Relaxed structures: Y3CoAl3Sn2

In Y3CoAl3Sn2, every Co atom was replaced by Cu, Rh or Pt. Each began in the structure of Y3CoAl3Sn2, and the atoms and the lattice relaxed within its symmetry.

Y3CoAl3Sn2 (P-62m), relaxed in optB88-vdW (VASP):
{"group": "P-62m", "cell": {"a": 7.23, "c": 4.267}, "sites": [["Al", "3g", 0, 0.7831, 0.5], ["Co", "1a", 0, 0, 0], ["Sn", "2d", "1/3", "2/3", 0.5], ["Y", "3f", 0, 0.3827, 0]]}

Y3CoAl3Sn2 (P-62m), relaxed in MS2 (VASP):
{"group": "P-62m", "cell": {"a": 7.185, "c": 4.248}, "sites": [["Al", "3g", 0, 0.7816, 0.5], ["Co", "1a", 0, 0, 0], ["Sn", "2d", "1/3", "2/3", 0.5], ["Y", "3f", 0, 0.3838, 0]]}

Y3CoAl3Sn2 (P-62m), relaxed in MS-B86bl (VASP):
{"group": "P-62m", "cell": {"a": 7.223, "c": 4.269}, "sites": [["Al", "3g", 0, 0.7821, 0.5], ["Co", "1a", 0, 0, 0], ["Sn", "2d", "1/3", "2/3", 0.5], ["Y", "3f", 0, 0.3846, 0]]}

Y3CoAl3Sn2 (P-62m), relaxed in HSE06 (our DFT code):
{"group": "P-62m", "cell": {"a": 7.186, "c": 4.268}, "sites": [["Al", "3g", 0, 0.7818, 0.5], ["Co", "1a", 0, 0, 0], ["Sn", "2d", "1/3", "2/3", 0.5], ["Y", "3f", 0, 0.3824, 0]]}

Y3CoAl3Sn2 (P-62m), relaxed in HSE12s (our DFT code):
{"group": "P-62m", "cell": {"a": 7.184, "c": 4.272}, "sites": [["Al", "3g", 0, 0.781, 0.5], ["Co", "1a", 0, 0, 0], ["Sn", "2d", "1/3", "2/3", 0.5], ["Y", "3f", 0, 0.381, 0]]}

Y3CuAl3Sn2 (P-62m), relaxed in PBEsol (our DFT code):
{"group": "P-62m", "cell": {"a": 7.237, "c": 4.217}, "sites": [["Al", "3g", 0, 0.7771, 0.5], ["Cu", "1a", 0, 0, 0], ["Sn", "2d", "1/3", "2/3", 0.5], ["Y", "3f", 0, 0.3872, 0]]}

Y3CuAl3Sn2 (P-62m), relaxed in optB88-vdW (VASP):
{"group": "P-62m", "cell": {"a": 7.331, "c": 4.259}, "sites": [["Al", "3g", 0, 0.778, 0.5], ["Cu", "1a", 0, 0, 0], ["Sn", "2d", "1/3", "2/3", 0.5], ["Y", "3f", 0, 0.3849, 0]]}

Y3CuAl3Sn2 (P-62m), relaxed in MS2 (VASP):
{"group": "P-62m", "cell": {"a": 7.274, "c": 4.241}, "sites": [["Al", "3g", 0, 0.7782, 0.5], ["Cu", "1a", 0, 0, 0], ["Sn", "2d", "1/3", "2/3", 0.5], ["Y", "3f", 0, 0.3869, 0]]}

Y3CuAl3Sn2 (P-62m), relaxed in MS-B86bl (VASP):
{"group": "P-62m", "cell": {"a": 7.313, "c": 4.264}, "sites": [["Al", "3g", 0, 0.7781, 0.5], ["Cu", "1a", 0, 0, 0], ["Sn", "2d", "1/3", "2/3", 0.5], ["Y", "3f", 0, 0.3876, 0]]}

Y3CuAl3Sn2 (P-62m), relaxed in HSE06 (our DFT code):
{"group": "P-62m", "cell": {"a": 7.29, "c": 4.274}, "sites": [["Al", "3g", 0, 0.7772, 0.5], ["Cu", "1a", 0, 0, 0], ["Sn", "2d", "1/3", "2/3", 0.5], ["Y", "3f", 0, 0.3876, 0]]}

Y3CuAl3Sn2 (P-62m), relaxed in HSE12s (our DFT code):
{"group": "P-62m", "cell": {"a": 7.289, "c": 4.286}, "sites": [["Al", "3g", 0, 0.7767, 0.5], ["Cu", "1a", 0, 0, 0], ["Sn", "2d", "1/3", "2/3", 0.5], ["Y", "3f", 0, 0.3881, 0]]}

Y3RhAl3Sn2 (P-62m), relaxed in optB88-vdW (VASP):
{"group": "P-62m", "cell": {"a": 7.248, "c": 4.333}, "sites": [["Al", "3g", 0, 0.7797, 0.5], ["Rh", "1a", 0, 0, 0], ["Sn", "2d", "1/3", "2/3", 0.5], ["Y", "3f", 0, 0.3957, 0]]}

Y3RhAl3Sn2 (P-62m), relaxed in MS2 (VASP):
{"group": "P-62m", "cell": {"a": 7.2, "c": 4.319}, "sites": [["Al", "3g", 0, 0.7793, 0.5], ["Rh", "1a", 0, 0, 0], ["Sn", "2d", "1/3", "2/3", 0.5], ["Y", "3f", 0, 0.3974, 0]]}

Y3RhAl3Sn2 (P-62m), relaxed in MS-B86bl (VASP):
{"group": "P-62m", "cell": {"a": 7.242, "c": 4.333}, "sites": [["Al", "3g", 0, 0.7797, 0.5], ["Rh", "1a", 0, 0, 0], ["Sn", "2d", "1/3", "2/3", 0.5], ["Y", "3f", 0, 0.3972, 0]]}

Y3RhAl3Sn2 (P-62m), relaxed in HSE06 (our DFT code):
{"group": "P-62m", "cell": {"a": 7.206, "c": 4.331}, "sites": [["Al", "3g", 0, 0.7799, 0.5], ["Rh", "1a", 0, 0, 0], ["Sn", "2d", "1/3", "2/3", 0.5], ["Y", "3f", 0, 0.3962, 0]]}

Y3RhAl3Sn2 (P-62m), relaxed in HSE12s (our DFT code):
{"group": "P-62m", "cell": {"a": 7.205, "c": 4.332}, "sites": [["Al", "3g", 0, 0.7801, 0.5], ["Rh", "1a", 0, 0, 0], ["Sn", "2d", "1/3", "2/3", 0.5], ["Y", "3f", 0, 0.3956, 0]]}

Y3PtAl3Sn2 (P-62m), relaxed in r2SCAN (our DFT code):
{"group": "P-62m", "cell": {"a": 7.261, "c": 4.323}, "sites": [["Al", "3g", 0, 0.7794, 0.5], ["Pt", "1a", 0, 0, 0], ["Sn", "2d", "1/3", "2/3", 0.5], ["Y", "3f", 0, 0.3989, 0]]}

Y3PtAl3Sn2 (P-62m), relaxed in PBEsol (our DFT code):
{"group": "P-62m", "cell": {"a": 7.197, "c": 4.286}, "sites": [["Al", "3g", 0, 0.7768, 0.5], ["Pt", "1a", 0, 0, 0], ["Sn", "2d", "1/3", "2/3", 0.5], ["Y", "3f", 0, 0.4002, 0]]}

Y3PtAl3Sn2 (P-62m), relaxed in optB88-vdW (VASP):
{"group": "P-62m", "cell": {"a": 7.288, "c": 4.322}, "sites": [["Al", "3g", 0, 0.7779, 0.5], ["Pt", "1a", 0, 0, 0], ["Sn", "2d", "1/3", "2/3", 0.5], ["Y", "3f", 0, 0.3985, 0]]}

Y3PtAl3Sn2 (P-62m), relaxed in MS2 (VASP):
{"group": "P-62m", "cell": {"a": 7.234, "c": 4.304}, "sites": [["Al", "3g", 0, 0.7778, 0.5], ["Pt", "1a", 0, 0, 0], ["Sn", "2d", "1/3", "2/3", 0.5], ["Y", "3f", 0, 0.3997, 0]]}

Y3PtAl3Sn2 (P-62m), relaxed in MS-B86bl (VASP):
{"group": "P-62m", "cell": {"a": 7.278, "c": 4.316}, "sites": [["Al", "3g", 0, 0.7783, 0.5], ["Pt", "1a", 0, 0, 0], ["Sn", "2d", "1/3", "2/3", 0.5], ["Y", "3f", 0, 0.3992, 0]]}

Y3PtAl3Sn2 (P-62m), relaxed in HSE06 (our DFT code):
{"group": "P-62m", "cell": {"a": 7.242, "c": 4.321}, "sites": [["Al", "3g", 0, 0.7784, 0.5], ["Pt", "1a", 0, 0, 0], ["Sn", "2d", "1/3", "2/3", 0.5], ["Y", "3f", 0, 0.3997, 0]]}

Y3PtAl3Sn2 (P-62m), relaxed in HSE12s (our DFT code):
{"group": "P-62m", "cell": {"a": 7.243, "c": 4.322}, "sites": [["Al", "3g", 0, 0.7787, 0.5], ["Pt", "1a", 0, 0, 0], ["Sn", "2d", "1/3", "2/3", 0.5], ["Y", "3f", 0, 0.3994, 0]]}

Y3PtAl3Sn2 (P-62m), held on the lattice of Y3CoAl3Sn2, relaxed in r2SCAN (our DFT code):
{"group": "P-62m", "cell": {"a": 7.205, "c": 4.272}, "sites": [["Al", "3g", 0, 0.7783, 0.5], ["Pt", "1a", 0, 0, 0], ["Sn", "2d", "1/3", "2/3", 0.5], ["Y", "3f", 0, 0.4003, 0]]}

Y3PtAl3Sn2 (P-62m), held on the lattice of Y3CoAl3Sn2, relaxed in PBEsol (our DFT code):
{"group": "P-62m", "cell": {"a": 7.142, "c": 4.23}, "sites": [["Al", "3g", 0, 0.7757, 0.5], ["Pt", "1a", 0, 0, 0], ["Sn", "2d", "1/3", "2/3", 0.5], ["Y", "3f", 0, 0.4015, 0]]}

Y3PtAl3Sn2 (P-62m), held on the lattice of Y3CoAl3Sn2, relaxed in optB88-vdW (VASP):
{"group": "P-62m", "cell": {"a": 7.23, "c": 4.267}, "sites": [["Al", "3g", 0, 0.7767, 0.5], ["Pt", "1a", 0, 0, 0], ["Sn", "2d", "1/3", "2/3", 0.5], ["Y", "3f", 0, 0.4, 0]]}

Y3PtAl3Sn2 (P-62m), held on the lattice of Y3CoAl3Sn2, relaxed in MS2 (VASP):
{"group": "P-62m", "cell": {"a": 7.186, "c": 4.248}, "sites": [["Al", "3g", 0, 0.7768, 0.5], ["Pt", "1a", 0, 0, 0], ["Sn", "2d", "1/3", "2/3", 0.5], ["Y", "3f", 0, 0.4007, 0]]}

Y3PtAl3Sn2 (P-62m), held on the lattice of Y3CoAl3Sn2, relaxed in MS-B86bl (VASP):
{"group": "P-62m", "cell": {"a": 7.223, "c": 4.269}, "sites": [["Al", "3g", 0, 0.7772, 0.5], ["Pt", "1a", 0, 0, 0], ["Sn", "2d", "1/3", "2/3", 0.5], ["Y", "3f", 0, 0.4005, 0]]}

Y3PtAl3Sn2 (P-62m), held on the lattice of Y3CoAl3Sn2, relaxed in HSE06 (our DFT code):
{"group": "P-62m", "cell": {"a": 7.186, "c": 4.268}, "sites": [["Al", "3g", 0, 0.7773, 0.5], ["Pt", "1a", 0, 0, 0], ["Sn", "2d", "1/3", "2/3", 0.5], ["Y", "3f", 0, 0.401, 0]]}

Y3PtAl3Sn2 (P-62m), held on the lattice of Y3CoAl3Sn2, relaxed in HSE12s (our DFT code):
{"group": "P-62m", "cell": {"a": 7.184, "c": 4.272}, "sites": [["Al", "3g", 0, 0.7776, 0.5], ["Pt", "1a", 0, 0, 0], ["Sn", "2d", "1/3", "2/3", 0.5], ["Y", "3f", 0, 0.4008, 0]]}
